Computed properties of Nb4InC2P (P-6m2)

Nb4InC2P was built from Nb4GaC2P (P-6m2) by replacing Ga by In.

How was it computed?
The geometry is from r2SCAN (our DFT code, 500 eV cutoff) under symmetry constraints. Values from PBEsol (our DFT code) follow a separate relaxation.

Computing times, on virtual CPUs of a shared AMD EPYC server
Method | k-points | One run
r2SCAN (our DFT code) | 14×14×3 | 56 s on 1 CPU
PBEsol (our DFT code) | 14×14×3 | 30 s on 1 CPU
SCAN (VASP) | 14×14×3 | not given
TM (VASP) | 14×14×3 | not given
HSE06 (our DFT code) | 11×11×3 | 37 s on 6 CPUs
HISS (our DFT code) | 11×11×3 | 44 s on 6 CPUs
PBEsol+DMFT (w2dynamics) | 16×16×4 | not given
One run is the wall time to compute the 8-atom cell from scratch, at fixed geometry with those k-points, plus any analysis of its bands, orbitals and charges, which differs between methods. DMFT's k-points and times are for primitive cells, which can have fewer atoms, and one run covers its bands and all the iterations of its loop.

The formation energy's elemental references include diamond-cubic C and orthorhombic P. The resistivity is only the part that phonons cause in a perfect, ordered crystal, by the Boltzmann equation with harmonic phonons and no thermal expansion. In tests, half of 74 compounds measured 1.1 to 2 times r2SCAN's value, or 1.2 to 2.1 times PBEsol's, in part from their defects. A quarter measured more, carbides often several times as much, and a few about a third less than was computed. The mean over directions is the inverse of the mean conductivity, and is near a polycrystal's value.

What does the calculation predict?
Formation energy (eV/atom): r2SCAN gives −0.746, PBEsol gives −0.718
Volume per atom (Å³): r2SCAN gives 14.80, PBEsol gives 14.44
Resistivity from phonons at 300 K (mean over directions), in μΩ cm: r2SCAN gives 30.1, PBEsol gives 25.4
Bulk modulus (GPa): PBEsol gives 193

It has no band gap in r2SCAN, and the states at the Fermi level are mainly Nb d. It has none in HSE06 or HISS either. Dynamical mean-field theory (PBEsol+DMFT in w2dynamics; U = 3 eV and J = 0.48 eV on Nb d; a static U of 2 eV on P p) describes the paramagnet at 600 K. Such results depend on U and J, and some true Mott insulators stay metals. The paramagnet is a Fermi liquid. It has a mass enhancement of 1.1 and no large unscreened d moment.

What is known of its stability?
At 0 K, r2SCAN finds no imaginary vibration in a supercell of 400 atoms.

Where are the atoms?
The crystal is hexagonal (P-6m2). Its primitive cell in extended XYZ format, in Å:
8
Lattice="3.249 0 0 -1.6245 2.8138 0 0 0 12.9496" pbc="T T T"
C 1.625 0.938 3.511
C 1.625 0.938 9.438
P 0 1.876 6.475
In 0 0 0
Nb 0 0 4.744
Nb 0 0 8.206
Nb 0 1.876 2.404
Nb 0 1.876 10.546